KYCu10 (P6/mmm)

The starting structure is that of SrAg5 (P6/mmm), with Ag replaced by Cu and Sr replaced by equal parts of K and Y in one ordered arrangement.

We optimised the atoms and lattice with plane-wave PBEsol in VASP, keeping the symmetry. For comparison we relaxed it with the machine-learned potential PET-OMAD-S.

Computing times, on virtual CPUs of a shared server
Method | k-points | One run
PBEsol (VASP) | 7×7×4 | 4.5 min on 2 CPUs
PET-OMAD-S | n/a | under 1 s on 1 CPU
One run is the wall time to compute the 12-atom cell from scratch, at fixed geometry with those k-points, plus any analysis of its bands, orbitals and charges, which differs between methods.

The density of states is a broadened average over interpolated bands, and can be 20% or more from the value at the Fermi level itself.

Formation energy (eV/atom): PBEsol gives 0.049, PET-OMAD-S gives 0.044
Volume per atom (Å³): PBEsol gives 14.72, PET-OMAD-S gives 14.70
Bulk modulus (GPa): PET-OMAD-S gives 98
Density of states within 0.4 eV of E_F (states/eV per atom): PBEsol gives 0.41

It has no band gap in PBEsol, and the states at the Fermi level are mainly Cu d and Cu p.

At 0 K, PET-OMAD-S finds no imaginary vibration in a supercell of 48 atoms. In PBEsol it is unstable against its elements.

The crystal is hexagonal (P6/mmm). Its primitive cell in extended XYZ format, in Å:
12
Lattice="5.0475 0 0 -2.5238 4.3713 0 0 0 8.0055" pbc="T T T"
K 0 0 0
Cu 2.524 1.457 0
Cu 2.524 0 2.025
Cu 1.262 2.186 2.025
Cu -1.262 2.186 2.025
Cu 0 2.914 0
Cu 2.524 1.457 4.003
Cu 2.524 0 5.981
Cu 1.262 2.186 5.981
Cu -1.262 2.186 5.981
Cu 0 2.914 4.003
Y 0 0 4.003